Relaxed structures: BaO

In BaO, a fraction x of the O atoms was replaced by Se. Every composition used one cell of 8 atoms with 4 of these sites, and the atoms and the lattice relaxed.

Ba4SeO3 (Pm-3m), unstable to distortion according to a learned potential, relaxed in PBE (VASP):
{"group": "Pm-3m", "cell": {"a": 5.954}, "sites": [["Ba", "1a", 0, 0, 0], ["Ba", "3c", 0, 0.5, 0.5], ["O", "3d", 0, 0, 0.5], ["Se", "1b", 0.5, 0.5, 0.5]]}

Ba2SeO (P4/mmm), relaxed in PBEsol (Quantum ESPRESSO):
{"group": "P4/mmm", "cell": {"a": 4.354, "c": 6.171}, "sites": [["Ba", "1a", 0, 0, 0], ["Ba", "1d", 0.5, 0.5, 0.5], ["O", "1c", 0.5, 0.5, 0], ["Se", "1b", 0, 0, 0.5]]}

Ba2SeO (P4/mmm), relaxed in PBE (VASP):
{"group": "P4/mmm", "cell": {"a": 4.413, "c": 6.252}, "sites": [["Ba", "1a", 0, 0, 0], ["Ba", "1d", 0.5, 0.5, 0.5], ["O", "1c", 0.5, 0.5, 0], ["Se", "1b", 0, 0, 0.5]]}

Ba4Se3O (Pm-3m), unstable to distortion according to a learned potential, relaxed in PBEsol (Quantum ESPRESSO):
{"group": "Pm-3m", "cell": {"a": 6.381}, "sites": [["Ba", "1b", 0.5, 0.5, 0.5], ["Ba", "3d", 0, 0, 0.5], ["O", "1a", 0, 0, 0], ["Se", "3c", 0, 0.5, 0.5]]}
